Relaxed structures: Ba4MgIn

In Ba4MgIn, a fraction x of the In atoms was replaced by Sn. Every composition used one cell of 12 atoms with 2 of these sites, and the atoms and the lattice relaxed.

Ba4MgIn (P4/mmm), relaxed in PBEsol (VASP):
{"group": "P4/mmm", "cell": {"a": 4.266, "c": 14.862}, "sites": [["Ba", "2g", 0, 0, 0.3712], ["Ba", "2h", 0.5, 0.5, 0.14], ["In", "1d", 0.5, 0.5, 0.5], ["Mg", "1a", 0, 0, 0]]}

Ba4MgIn (P4/mmm), relaxed in N12 (VASP):
{"group": "P4/mmm", "cell": {"a": 4.32, "c": 15.224}, "sites": [["Ba", "2g", 0, 0, 0.3705], ["Ba", "2h", 0.5, 0.5, 0.1388], ["In", "1d", 0.5, 0.5, 0.5], ["Mg", "1a", 0, 0, 0]]}

Ba8Mg2InSn (I4/mmm), relaxed in PBEsol (VASP):
{"group": "I4/mmm", "cell": {"a": 6.013, "c": 29.98}, "sites": [["Ba", "4e", 0, 0, 0.1807], ["Ba", "4e", 0, 0, 0.3194], ["Ba", "8g", 0, 0.5, 0.0641], ["In", "2a", 0, 0, 0], ["Mg", "4d", 0, 0.5, 0.25], ["Sn", "2b", 0, 0, 0.5]]}

Ba8Mg2InSn (I4/mmm), relaxed in N12 (VASP):
{"group": "I4/mmm", "cell": {"a": 6.081, "c": 30.649}, "sites": [["Ba", "4e", 0, 0, 0.1813], ["Ba", "4e", 0, 0, 0.3192], ["Ba", "8g", 0, 0.5, 0.0646], ["In", "2a", 0, 0, 0], ["Mg", "4d", 0, 0.5, 0.25], ["Sn", "2b", 0, 0, 0.5]]}

Ba4MgSn (P4/mmm), relaxed in r2SCAN (VASP):
{"group": "P4/mmm", "cell": {"a": 4.346, "c": 15.597}, "sites": [["Ba", "2g", 0, 0, 0.3787], ["Ba", "2h", 0.5, 0.5, 0.1355], ["Mg", "1a", 0, 0, 0], ["Sn", "1d", 0.5, 0.5, 0.5]]}

Ba4MgSn (P4/mmm), relaxed in PBEsol (VASP):
{"group": "P4/mmm", "cell": {"a": 4.287, "c": 14.69}, "sites": [["Ba", "2g", 0, 0, 0.3753], ["Ba", "2h", 0.5, 0.5, 0.1393], ["Mg", "1a", 0, 0, 0], ["Sn", "1d", 0.5, 0.5, 0.5]]}

Ba4MgSn (P4/mmm), relaxed in N12 (VASP):
{"group": "P4/mmm", "cell": {"a": 4.29, "c": 15.348}, "sites": [["Ba", "2g", 0, 0, 0.3725], ["Ba", "2h", 0.5, 0.5, 0.1375], ["Mg", "1a", 0, 0, 0], ["Sn", "1d", 0.5, 0.5, 0.5]]}
